Relaxed structures from a DFT study of Ru on Al's site in AlF3 (R-3c)

They can include metastable forms and reference structures, such as a clean host or a free molecule. Learned potentials proposed many of the starting structures, and made any amorphous part.

A periodic cell (Al15F48Ru, charge -1), relaxed in r2SCAN:
64
Lattice="-4.884 -8.4593 0 -9.768 0 0 -4.884 -2.8198 -8.323" pbc="T T T"
F -14.245 -9.878 -7.268
F -16.082 -8.099 -7.267
F -11.174 -8.144 -7.312
F -13.625 -7.398 -7.27
F -6.894 -5.608 -7.315
F -11.226 -3.169 -7.307
F -9.075 -9.728 -7.17
F -8.75 -7.291 -7.248
F -11.707 -5.696 -7.245
F -13.652 -4.193 -7.17
F -8.842 -3.932 -7.248
F -6.57 -3 -7.173
Al -14.65 -8.459 -6.245
Al -9.742 -8.438 -6.231
Al -12.201 -4.26 -6.231
Al -7.353 -4.222 -6.232
F -15.674 -9.51 -5.21
F -10.779 -9.547 -5.228
F -13.226 -8.822 -5.213
F -15.047 -7.047 -5.21
F -10.223 -7.036 -5.202
F -8.327 -5.34 -5.204
F -5.87 -4.566 -5.236
F -10.747 -4.545 -5.201
F -12.644 -2.803 -5.235
F -8.342 -8.712 -5.091
F -13.138 -5.336 -5.091
F -7.812 -2.872 -5.091
Al -14.65 -5.64 -4.163
Al -9.766 -5.64 -4.163
Al -12.208 -1.41 -4.163
Al -7.324 -1.41 -4.163
F -11.72 -8.407 -3.235
F -6.393 -5.944 -3.234
F -11.189 -2.567 -3.235
F -6.887 -8.476 -3.091
F -13.662 -6.713 -3.089
F -8.785 -6.734 -3.124
F -11.204 -5.94 -3.121
F -9.308 -4.243 -3.124
F -4.484 -4.232 -3.116
F -6.305 -2.457 -3.113
F -3.858 -1.769 -3.115
F -8.753 -1.731 -3.097
Al -12.179 -7.058 -2.093
Al -7.33 -7.019 -2.095
Al -9.789 -2.841 -2.094
Al -4.882 -2.82 -2.08
F -12.961 -8.28 -1.152
F -5.88 -7.087 -1.155
F -10.456 -1.551 -1.155
F -10.689 -7.347 -1.077
F -7.825 -5.583 -1.081
F -10.781 -3.988 -1.078
F -5.906 -3.881 -1.056
F -3.45 -3.18 -1.059
F -5.287 -1.401 -1.057
F -8.306 -8.11 -1.018
F -12.638 -5.672 -1.011
F -8.357 -3.135 -1.013
Al -12.208 -4.23 -0.002
Al -7.324 -4.23 -0.002
Ru -9.766 0.001 0
Al -4.882 0 -0.001

A periodic cell (Al15F48Ru, charge +1, atomic moments summing to 2 μB), relaxed in r2SCAN:
64
Lattice="-4.884 -8.4593 0 -9.768 0 0 -4.884 -2.8198 -8.323" pbc="T T T"
F -14.255 -9.88 -7.278
F -11.155 -8.159 -7.327
F -16.077 -8.089 -7.277
F -13.615 -7.41 -7.277
F -8.754 -7.371 -7.26
F -6.898 -5.59 -7.323
F -11.242 -3.174 -7.314
F -9.163 -9.845 -7.22
F -11.77 -5.659 -7.25
F -13.694 -4.029 -7.202
F -8.792 -3.9 -7.248
F -6.458 -3.015 -7.221
Al -14.65 -8.46 -6.242
Al -9.777 -8.394 -6.192
Al -12.138 -4.255 -6.189
Al -7.375 -4.264 -6.2
F -15.681 -9.512 -5.206
F -10.773 -9.541 -5.234
F -13.223 -8.825 -5.206
F -8.357 -8.759 -5.155
F -15.047 -7.043 -5.203
F -10.267 -7.014 -5.199
F -8.321 -5.384 -5.197
F -13.172 -5.303 -5.159
F -5.881 -4.568 -5.24
F -10.704 -4.515 -5.192
F -12.635 -2.812 -5.235
F -7.774 -2.864 -5.144
Al -14.65 -5.64 -4.163
Al -9.765 -5.64 -4.163
Al -12.208 -1.41 -4.162
Al -7.324 -1.41 -4.163
F -11.758 -8.415 -3.181
F -6.36 -5.976 -3.166
F -11.175 -2.521 -3.171
F -6.896 -8.467 -3.09
F -8.828 -6.764 -3.133
F -13.651 -6.711 -3.085
F -11.21 -5.895 -3.128
F -9.264 -4.265 -3.126
F -4.485 -4.237 -3.122
F -6.309 -2.454 -3.119
F -3.851 -1.767 -3.119
F -8.758 -1.738 -3.092
Al -12.156 -7.014 -2.125
Al -7.393 -7.025 -2.136
Al -9.755 -2.885 -2.133
Al -4.882 -2.819 -2.083
F -13.074 -8.263 -1.104
F -10.74 -7.379 -1.077
F -5.837 -7.249 -1.123
F -7.762 -5.62 -1.076
F -10.777 -3.908 -1.066
F -10.369 -1.434 -1.106
F -8.29 -8.105 -1.011
F -12.634 -5.689 -1.002
F -5.917 -3.87 -1.048
F -3.455 -3.19 -1.049
F -8.377 -3.12 -0.999
F -5.277 -1.399 -1.047
Al -12.207 -4.229 -0.001
Al -7.324 -4.23 -0.001
Ru -9.768 -0.002 -0.003
Al -4.881 0 -0.001

A periodic cell (Al15F48Ru, charge +3), relaxed in r2SCAN:
64
Lattice="-4.884 -8.4593 0 -9.768 0 0 -4.884 -2.8198 -8.323" pbc="T T T"
Al -12.209 -7.049 -8.311
Al -7.325 -7.048 -8.309
Al -9.767 -2.819 -8.311
Ru -4.879 -2.816 -8.31
F -14.302 -9.886 -7.262
F -11.116 -8.177 -7.346
F -16.063 -8.047 -7.263
F -13.588 -7.44 -7.259
F -6.895 -5.538 -7.342
F -11.286 -3.204 -7.341
F -9.131 -9.906 -7.232
F -8.743 -7.385 -7.221
F -11.79 -5.657 -7.219
F -13.776 -4.053 -7.231
F -8.764 -3.874 -7.218
F -6.39 -2.958 -7.231
Al -14.652 -8.458 -6.221
Al -9.802 -8.322 -6.133
Al -12.072 -4.27 -6.131
Al -7.429 -4.331 -6.127
F -10.783 -9.546 -5.266
F -5.883 -4.564 -5.257
F -12.641 -2.812 -5.258
F -15.707 -9.492 -5.195
F -13.235 -8.856 -5.185
F -15.018 -7.032 -5.188
F -10.364 -6.977 -5.177
F -8.316 -5.488 -5.177
F -10.627 -4.458 -5.176
F -8.391 -8.76 -5.134
F -13.161 -5.277 -5.14
F -7.76 -2.885 -5.133
Al -9.769 -5.642 -4.149
Al -4.883 -5.639 -4.149
Al -7.325 -1.41 -4.148
Al -2.441 -1.41 -4.149
F -11.777 -8.395 -3.163
F -6.374 -6.002 -3.16
F -11.143 -2.519 -3.165
F -8.91 -6.824 -3.122
F -11.221 -5.793 -3.121
F -9.173 -4.306 -3.121
F -4.514 -4.247 -3.108
F -6.298 -2.423 -3.113
F -3.825 -1.787 -3.102
F -6.892 -8.466 -3.041
F -13.653 -6.714 -3.038
F -8.753 -1.735 -3.033
Al -7.464 -7.009 -2.169
Al -12.106 -6.949 -2.168
Al -9.731 -2.96 -2.167
Al -4.882 -2.82 -2.077
F -13.143 -8.315 -1.067
F -10.769 -7.401 -1.079
F -5.761 -7.223 -1.068
F -7.745 -5.623 -1.079
F -10.79 -3.889 -1.074
F -10.406 -1.367 -1.065
F -8.247 -8.074 -0.956
F -12.639 -5.736 -0.955
F -5.945 -3.839 -1.04
F -3.471 -3.23 -1.034
F -8.418 -3.102 -0.953
F -5.231 -1.392 -1.036

A periodic cell (Al15F48Ru, charge +3, atomic moments summing to 3.9 μB), relaxed in r2SCAN:
64
Lattice="-4.884 -8.4593 0 -9.768 0 0 -4.884 -2.8198 -8.323" pbc="T T T"
F -11.114 -8.164 -7.359
F -6.897 -5.57 -7.352
F -14.278 -9.887 -7.28
F -16.048 -8.067 -7.287
F -13.585 -7.44 -7.267
F -13.729 -4.06 -7.251
F -11.259 -3.204 -7.347
F -6.399 -3.009 -7.251
F -9.15 -9.88 -7.245
F -8.724 -7.393 -7.235
F -11.777 -5.668 -7.243
F -8.768 -3.885 -7.236
Al -14.644 -8.467 -6.242
Al -9.79 -8.352 -6.164
Al -12.088 -4.27 -6.164
Al -7.402 -4.32 -6.164
F -10.792 -9.543 -5.273
F -5.873 -4.586 -5.266
F -12.626 -2.814 -5.26
F -15.696 -9.501 -5.219
F -13.237 -8.856 -5.197
F -15.022 -7.051 -5.203
F -10.322 -6.999 -5.197
F -8.31 -5.458 -5.197
F -13.164 -5.288 -5.16
F -10.649 -4.486 -5.193
F -7.743 -2.885 -5.15
F -8.385 -8.779 -5.145
Al -14.644 -5.647 -4.165
Al -9.76 -5.648 -4.165
Al -12.201 -1.417 -4.165
Al -7.317 -1.418 -4.165
F -11.776 -8.411 -3.18
F -6.356 -6.006 -3.17
F -11.133 -2.516 -3.186
F -6.892 -8.481 -3.071
F -8.87 -6.81 -3.137
F -13.646 -6.708 -3.064
F -11.21 -5.837 -3.134
F -9.197 -4.297 -3.133
F -4.496 -4.244 -3.127
F -6.281 -2.439 -3.135
F -8.726 -1.752 -3.058
F -3.822 -1.793 -3.111
Al -12.117 -6.975 -2.166
Al -7.431 -7.025 -2.168
Al -9.729 -2.942 -2.167
Al -4.875 -2.828 -2.089
F -13.12 -8.286 -1.079
F -10.751 -7.41 -1.095
F -5.79 -7.234 -1.079
F -7.742 -5.627 -1.088
F -10.795 -3.902 -1.096
F -5.934 -3.855 -1.065
F -10.368 -1.414 -1.086
F -5.242 -1.408 -1.051
F -8.26 -8.091 -0.984
F -12.621 -5.725 -0.979
F -3.471 -3.228 -1.044
F -8.404 -3.13 -0.972
Al -12.201 -4.237 -0.004
Al -7.317 -4.237 -0.004
Ru -9.76 -0.008 -0.003
Al -4.875 -0.008 -0.004

A periodic cell (Al15F48Ru, charge -3, atomic moments summing to 1.4 μB), relaxed in r2SCAN:
64
Lattice="-4.884 -8.4593 0 -9.768 0 0 -4.884 -2.8198 -8.323" pbc="T T T"
F -14.237 -9.886 -7.254
F -11.197 -8.162 -7.298
F -16.094 -8.118 -7.262
F -13.63 -7.386 -7.265
F -6.881 -5.613 -7.309
F -8.865 -3.96 -7.256
F -11.238 -3.189 -7.313
F -8.98 -9.632 -7.178
F -8.76 -7.231 -7.241
F -11.59 -5.742 -7.236
F -6.676 -2.937 -7.157
F -13.651 -4.579 -7.1
Al -14.647 -8.456 -6.247
Al -9.737 -8.435 -6.242
Al -12.224 -4.307 -6.24
Al -7.342 -4.207 -6.241
F -5.841 -4.529 -5.251
F -12.666 -2.811 -5.256
F -10.761 -9.565 -5.226
F -15.661 -9.516 -5.204
F -13.214 -8.805 -5.216
F -15.05 -7.037 -5.229
F -10.237 -7.039 -5.197
F -8.324 -5.343 -5.214
F -10.736 -4.531 -5.2
F -8.329 -8.68 -5.07
F -7.843 -2.877 -5.069
F -13.065 -5.368 -4.969
Al -14.65 -5.639 -4.163
Al -9.766 -5.64 -4.163
Al -12.207 -1.41 -4.163
Al -7.324 -1.41 -4.163
F -6.466 -5.911 -3.357
F -11.688 -8.402 -3.256
F -11.203 -2.599 -3.255
F -6.866 -8.467 -3.069
F -13.69 -6.751 -3.075
F -8.796 -6.748 -3.124
F -11.208 -5.937 -3.111
F -9.294 -4.24 -3.128
F -4.482 -4.242 -3.096
F -6.318 -2.474 -3.11
F -3.87 -1.763 -3.122
F -8.77 -1.715 -3.1
Al -12.19 -7.072 -2.084
Al -7.308 -6.971 -2.086
Al -9.795 -2.844 -2.083
Al -4.885 -2.824 -2.078
F -12.856 -8.342 -1.168
F -5.88 -6.7 -1.226
F -10.667 -7.319 -1.069
F -7.942 -5.537 -1.089
F -10.772 -4.049 -1.085
F -5.902 -3.893 -1.06
F -3.438 -3.162 -1.063
F -10.551 -1.647 -1.147
F -5.295 -1.393 -1.071
F -8.294 -8.091 -1.013
F -12.651 -5.667 -1.017
F -8.334 -3.118 -1.028
Al -12.208 -4.23 -0.001
Al -7.324 -4.23 -0.001
Ru -9.765 0 -0.002
Al -4.882 0 -0.001

A periodic cell (Al15F48Ru, charge -2, atomic moments summing to 1 μB), relaxed in r2SCAN:
64
Lattice="-4.884 -8.4593 0 -9.768 0 0 -4.884 -2.8198 -8.323" pbc="T T T"
F -14.259 -9.887 -7.252
F -11.186 -8.157 -7.306
F -16.083 -8.096 -7.261
F -13.616 -7.403 -7.261
F -6.895 -5.607 -7.318
F -8.862 -3.947 -7.25
F -11.235 -3.2 -7.318
F -9.004 -9.661 -7.171
F -8.748 -7.247 -7.235
F -11.598 -5.746 -7.231
F -6.652 -2.945 -7.16
F -13.654 -4.545 -7.095
Al -14.646 -8.456 -6.249
Al -9.738 -8.44 -6.245
Al -12.219 -4.307 -6.237
Al -7.338 -4.206 -6.245
F -5.845 -4.546 -5.257
F -12.645 -2.806 -5.257
F -10.774 -9.553 -5.229
F -15.676 -9.491 -5.205
F -13.227 -8.831 -5.218
F -15.021 -7.039 -5.228
F -10.22 -7.04 -5.2
F -8.331 -5.328 -5.216
F -10.741 -4.543 -5.2
F -8.346 -8.696 -5.059
F -7.822 -2.885 -5.056
F -13.066 -5.348 -4.955
Al -14.65 -5.64 -4.163
Al -9.766 -5.639 -4.163
Al -12.208 -1.41 -4.163
Al -7.324 -1.41 -4.163
F -6.466 -5.931 -3.369
F -11.71 -8.394 -3.27
F -11.186 -2.582 -3.266
F -6.887 -8.473 -3.068
F -13.687 -6.734 -3.068
F -8.791 -6.735 -3.126
F -11.201 -5.951 -3.11
F -9.312 -4.239 -3.125
F -4.51 -4.24 -3.097
F -6.304 -2.448 -3.108
F -3.856 -1.787 -3.12
F -8.757 -1.726 -3.097
Al -12.193 -7.074 -2.081
Al -7.312 -6.972 -2.088
Al -9.794 -2.838 -2.08
Al -4.886 -2.824 -2.076
F -12.879 -8.335 -1.165
F -5.878 -6.735 -1.23
F -10.527 -1.617 -1.154
F -10.669 -7.333 -1.075
F -7.934 -5.533 -1.095
F -10.784 -4.032 -1.091
F -5.915 -3.876 -1.065
F -3.449 -3.183 -1.065
F -5.273 -1.392 -1.073
F -8.297 -8.079 -1.008
F -12.637 -5.673 -1.007
F -8.346 -3.122 -1.019
Al -12.208 -4.23 -0.001
Al -7.324 -4.23 -0.001
Ru -9.765 0 -0.001
Al -4.882 0 -0.001

A periodic cell (Al15F48Ru, charge -2, atomic moments summing to 2.9 μB), relaxed in r2SCAN:
64
Lattice="-4.884 -8.4593 0 -9.768 0 0 -4.884 -2.8198 -8.323" pbc="T T T"
F -14.261 -9.89 -7.252
F -16.082 -8.083 -7.253
F -11.158 -8.148 -7.32
F -13.61 -7.41 -7.259
F -6.893 -5.59 -7.324
F -11.241 -3.183 -7.32
F -8.749 -7.204 -7.227
F -11.635 -5.733 -7.231
F -8.907 -3.976 -7.239
F -8.876 -9.598 -7.115
F -13.649 -4.44 -7.107
F -6.774 -2.884 -7.109
Al -14.649 -8.459 -6.251
Al -9.718 -8.426 -6.232
Al -12.207 -4.286 -6.233
Al -7.371 -4.205 -6.235
F -10.771 -9.565 -5.25
F -5.856 -4.55 -5.259
F -12.661 -2.796 -5.263
F -15.69 -9.482 -5.215
F -13.235 -8.85 -5.224
F -15.012 -7.039 -5.225
F -10.233 -7.03 -5.202
F -8.329 -5.35 -5.209
F -10.736 -4.54 -5.205
F -8.359 -8.661 -4.995
F -13.08 -5.336 -4.982
F -7.845 -2.914 -4.994
Al -14.65 -5.64 -4.163
Al -9.766 -5.639 -4.163
Al -12.208 -1.41 -4.163
Al -7.324 -1.41 -4.163
F -11.687 -8.365 -3.332
F -6.451 -5.944 -3.343
F -11.172 -2.617 -3.331
F -6.87 -8.483 -3.062
F -13.675 -6.729 -3.066
F -8.796 -6.739 -3.12
F -11.203 -5.93 -3.117
F -9.298 -4.249 -3.124
F -4.52 -4.24 -3.1
F -6.296 -2.43 -3.101
F -3.841 -1.797 -3.11
F -8.761 -1.714 -3.075
Al -12.161 -7.074 -2.091
Al -7.324 -6.993 -2.093
Al -9.814 -2.853 -2.093
Al -4.882 -2.82 -2.074
F -12.758 -8.395 -1.216
F -5.882 -6.84 -1.218
F -10.655 -1.681 -1.21
F -10.624 -7.304 -1.087
F -7.897 -5.546 -1.095
F -10.782 -4.075 -1.099
F -5.921 -3.87 -1.066
F -3.449 -3.196 -1.072
F -5.271 -1.39 -1.073
F -8.291 -8.096 -1.006
F -12.638 -5.69 -1.001
F -8.374 -3.131 -1.006
Al -12.208 -4.23 -0.001
Al -7.324 -4.23 -0.001
Ru -9.765 0 -0.001
Al -4.882 0 -0.001

A periodic cell (Al15F48Ru, atomic moments summing to 1 μB), relaxed in r2SCAN:
64
Lattice="-4.884 -8.4593 0 -9.768 0 0 -4.884 -2.8198 -8.323" pbc="T T T"
F -14.251 -9.878 -7.274
F -16.079 -8.094 -7.272
F -11.168 -8.148 -7.317
F -13.622 -7.404 -7.275
F -8.751 -7.331 -7.255
F -6.896 -5.6 -7.319
F -11.232 -3.172 -7.311
F -9.136 -9.783 -7.193
F -11.74 -5.678 -7.248
F -13.667 -4.113 -7.195
F -8.811 -3.911 -7.25
F -6.495 -3.026 -7.199
Al -14.65 -8.459 -6.243
Al -9.758 -8.421 -6.217
Al -12.178 -4.256 -6.217
Al -7.361 -4.244 -6.218
F -15.677 -9.511 -5.209
F -10.777 -9.542 -5.228
F -13.225 -8.822 -5.209
F -15.049 -7.045 -5.206
F -10.238 -7.029 -5.201
F -8.325 -5.356 -5.201
F -5.876 -4.568 -5.236
F -10.734 -4.536 -5.199
F -12.64 -2.807 -5.234
F -8.348 -8.737 -5.126
F -13.16 -5.32 -5.13
F -7.787 -2.864 -5.126
Al -14.65 -5.64 -4.163
Al -9.766 -5.64 -4.163
Al -12.208 -1.41 -4.163
Al -7.324 -1.41 -4.163
F -11.745 -8.415 -3.199
F -6.371 -5.959 -3.195
F -11.183 -2.542 -3.199
F -6.891 -8.472 -3.091
F -13.656 -6.711 -3.089
F -8.798 -6.743 -3.126
F -11.206 -5.923 -3.124
F -9.294 -4.25 -3.125
F -4.483 -4.234 -3.119
F -6.307 -2.457 -3.117
F -3.855 -1.768 -3.117
F -8.755 -1.737 -3.098
Al -12.171 -7.036 -2.107
Al -7.353 -7.024 -2.109
Al -9.774 -2.858 -2.108
Al -4.882 -2.82 -2.082
F -13.037 -8.253 -1.126
F -10.721 -7.368 -1.075
F -5.864 -7.166 -1.13
F -7.791 -5.601 -1.077
F -10.78 -3.947 -1.07
F -5.91 -3.875 -1.051
F -3.452 -3.184 -1.054
F -10.395 -1.496 -1.133
F -5.281 -1.401 -1.051
F -8.3 -8.108 -1.014
F -12.636 -5.679 -1.007
F -8.363 -3.131 -1.009
Al -12.208 -4.229 -0.002
Al -7.324 -4.23 -0.001
Ru -9.766 0 -0.001
Al -4.882 0 -0.001

A periodic cell (Al15F48Ru, charge +2, atomic moments summing to 2.9 μB), relaxed in r2SCAN:
64
Lattice="-4.884 -8.4593 0 -9.768 0 0 -4.884 -2.8198 -8.323" pbc="T T T"
F -14.276 -9.885 -7.277
F -11.136 -8.165 -7.338
F -16.071 -8.07 -7.278
F -13.602 -7.422 -7.276
F -6.896 -5.565 -7.338
F -11.266 -3.19 -7.336
F -6.406 -2.996 -7.254
F -9.152 -9.874 -7.246
F -8.752 -7.38 -7.248
F -11.781 -5.653 -7.242
F -13.74 -4.05 -7.25
F -8.77 -3.888 -7.241
Al -14.65 -8.459 -6.24
Al -9.794 -8.346 -6.163
Al -12.098 -4.261 -6.163
Al -7.407 -4.31 -6.163
F -10.775 -9.538 -5.252
F -5.882 -4.567 -5.257
F -12.637 -2.812 -5.256
F -15.692 -9.502 -5.204
F -13.226 -8.837 -5.201
F -8.374 -8.762 -5.16
F -15.035 -7.036 -5.202
F -10.324 -6.99 -5.191
F -8.316 -5.446 -5.19
F -13.17 -5.286 -5.165
F -10.658 -4.482 -5.19
F -7.756 -2.872 -5.16
Al -14.65 -5.64 -4.163
Al -9.766 -5.64 -4.163
Al -12.208 -1.41 -4.163
Al -7.324 -1.41 -4.163
F -11.775 -8.407 -3.165
F -6.362 -5.993 -3.16
F -11.157 -2.517 -3.166
F -6.894 -8.467 -3.069
F -8.873 -6.798 -3.135
F -13.649 -6.712 -3.067
F -11.215 -5.833 -3.136
F -9.208 -4.29 -3.135
F -4.497 -4.243 -3.124
F -6.306 -2.441 -3.124
F -3.84 -1.777 -3.121
F -8.756 -1.741 -3.073
Al -12.125 -6.969 -2.162
Al -7.433 -7.018 -2.162
Al -9.737 -2.933 -2.163
Al -4.881 -2.82 -2.086
F -13.126 -8.283 -1.07
F -10.762 -7.392 -1.085
F -5.791 -7.228 -1.075
F -7.75 -5.626 -1.084
F -10.779 -3.899 -1.078
F -10.38 -1.405 -1.079
F -8.266 -8.09 -0.99
F -12.636 -5.714 -0.988
F -5.929 -3.857 -1.049
F -3.46 -3.209 -1.048
F -8.394 -3.113 -0.988
F -5.256 -1.395 -1.048
Al -12.207 -4.23 -0.002
Al -7.324 -4.23 -0.001
Al -4.882 0 -0.001
Ru 0 0 0

A periodic cell (Al37F114Ru, charge -1), relaxed in r2SCAN:
152
Lattice="0 0 -12.4844 7.326 9.8692 4.1615 12.21 -1.4099 -4.1615" pbc="T T T"
F 12.89 0.14 -15.481
Al 12.232 1.434 -14.543
F 6.333 0.332 -13.505
F 11.19 0.346 -13.52
F 8.758 1.057 -13.523
F 11.76 2.839 -13.512
F 13.639 1.164 -13.411
Al 4.869 0.009 -12.486
Al 9.765 -0.009 -12.482
Al 12.21 4.237 -12.484
F 3.441 -0.358 -11.456
F 10.784 -1.058 -11.435
F 8.336 -0.312 -11.406
F 5.291 1.408 -11.426
F 10.185 1.414 -11.445
F 3.448 3.171 -11.436
F 8.335 3.152 -11.443
F 13.229 3.171 -11.445
F 5.894 3.884 -11.442
F 10.774 3.904 -11.446
F 15.669 3.89 -11.443
F 12.63 5.648 -11.448
F 15.576 7.34 -11.404
F 17.854 8.273 -11.321
Al 4.873 2.825 -10.396
Al 9.772 2.826 -10.404
Al 14.659 2.819 -10.403
Al 12.209 7.062 -10.41
Al 17.062 7.057 -10.382
F 2.03 0.005 -9.359
F 6.89 0.004 -9.362
F 11.802 0.001 -9.371
F 3.863 1.755 -9.361
F 8.752 1.763 -9.362
F 13.644 1.756 -9.361
F 6.308 2.484 -9.359
F 11.224 2.494 -9.401
F 9.35 4.236 -9.365
F 14.224 4.227 -9.364
F 6.316 5.881 -9.403
F 16.082 5.945 -9.35
F 11.191 5.991 -9.381
F 8.737 6.711 -9.352
F 13.637 6.707 -9.365
F 11.796 8.468 -9.37
F 4.447 4.219 -9.343
F 16.594 8.409 -9.249
Al 2.436 1.417 -8.32
Al 7.319 1.413 -8.324
Al 12.201 1.408 -8.325
Al 4.9 5.648 -8.325
Al 14.646 5.636 -8.322
Al 9.768 5.658 -8.321
F 10.695 1.114 -7.397
F 3.458 0.341 -7.284
F 8.306 0.324 -7.296
F 13.221 0.351 -7.286
F 1.017 1.059 -7.274
F 5.888 1.074 -7.282
F 7.742 2.822 -7.28
F 12.621 2.814 -7.285
F 10.78 4.549 -7.303
F 5.9 4.582 -7.264
F 15.652 4.559 -7.284
F 8.348 5.297 -7.276
F 13.213 5.295 -7.288
F 5.296 7.068 -7.294
F 15.06 7.051 -7.283
F 13.217 8.805 -7.282
F 2.888 2.806 -7.245
F 10.275 6.999 -7.242
F 8.328 8.505 -7.159
Al 9.758 0.032 -6.264
Al 0 0 -6.242
Al 4.887 -0.006 -6.243
Al 7.336 4.236 -6.235
Al 12.2 4.223 -6.249
Al 9.778 8.427 -6.22
Al 14.649 8.465 -6.241
F 11.208 -0.046 -5.325
F 6.319 -0.346 -5.203
F 4.476 1.409 -5.201
F 14.24 1.391 -5.191
F 9.261 1.46 -5.242
F 6.323 3.164 -5.197
F 11.189 3.162 -5.209
F 3.884 3.9 -5.2
F 8.756 3.91 -5.181
F 13.636 3.877 -5.22
F 6.914 5.645 -5.199
F 11.794 5.637 -5.204
F 16.648 5.653 -5.24
F 13.648 7.385 -5.202
F 18.519 7.4 -5.21
F 6.315 8.108 -5.198
F 11.23 8.135 -5.189
F 16.078 8.118 -5.2
F 8.841 7.346 -5.088
Ru 12.209 -1.409 -4.161
Al 4.89 2.824 -4.162
Al 9.768 2.802 -4.163
Al 14.636 2.811 -4.16
Al 12.216 7.046 -4.161
Al 17.1 7.042 -4.164
Al 7.335 7.051 -4.159
F 2.942 0.05 -3.235
F 7.74 -0.009 -3.115
F 10.799 1.748 -3.132
F 5.899 1.753 -3.119
F 3.454 2.514 -3.134
F 8.345 2.468 -3.104
F 13.22 2.578 -3.081
F 5.312 4.232 -3.12
F 10.187 4.223 -3.12
F 15.089 4.24 -3.141
F 8.312 5.965 -3.083
F 13.228 5.976 -3.126
F 5.892 6.703 -3.123
F 10.784 6.697 -3.123
F 15.673 6.704 -3.124
F 7.734 8.458 -3.113
F 12.646 8.456 -3.123
F 17.506 8.455 -3.125
Al 2.474 1.403 -2.103
Al 7.327 1.398 -2.074
Al 4.877 5.64 -2.082
Al 9.764 5.633 -2.08
Al 14.663 5.634 -2.088
F 1.683 0.186 -1.164
F 3.96 1.119 -1.08
F 14.245 7.051 -1.058
F 11.2 8.772 -1.078
F 6.905 2.811 -1.036
F 3.867 4.569 -1.041
F 8.762 4.555 -1.038
F 13.642 4.575 -1.042
F 6.307 5.289 -1.039
F 11.201 5.307 -1.041
F 16.088 5.289 -1.048
F 9.351 7.045 -1.039
F 16.095 8.817 -1.029
F 8.752 9.517 -1.049
Al 7.326 4.222 -0.001
Al 14.668 8.45 0.001
Al 9.771 8.468 -0.003
F 5.897 7.295 0.927
F 7.777 5.62 1.028
F 10.778 7.402 1.038
F 8.345 8.113 1.036
F 13.203 8.127 1.02
Al 7.304 7.025 2.058
F 6.646 8.32 2.997
